Relaxed structures: WTiN2

Films of WTiN2 were cut with (10-10) or (11-20) faces. Each has the bulk's composition, and bare surfaces. The in-plane lattice was held at the bulk's, and all atoms relaxed.

The (11-20) surface of WTiN2 (P-3m1), 8.6 Å film, relaxed in PBE (Quantum ESPRESSO):
24
Lattice="5.635 0 0 0 4.9456 0 0 0 20.1366" pbc="T T F"
N 1.393 0.965 6.588
Ti 0 2.473 6.556
N 4.242 3.98 6.588
W 2.817 2.473 6.768
Ti 0 0 7.807
W 2.817 0 7.817
N 4.33 1.623 7.858
N 1.305 3.323 7.858
N 1.382 0.812 9.379
Ti 0 2.473 9.407
W 2.817 2.473 9.365
N 4.253 4.134 9.379
Ti 0 0 10.73
W 2.817 0 10.772
N 4.253 1.661 10.757
N 1.382 3.285 10.757
N 1.305 0.85 12.278
Ti 0 2.473 12.33
W 2.817 2.473 12.32
N 4.33 4.096 12.278
W 2.817 0 13.369
N 4.242 1.507 13.549
N 1.393 3.438 13.549
Ti 0 0 13.58
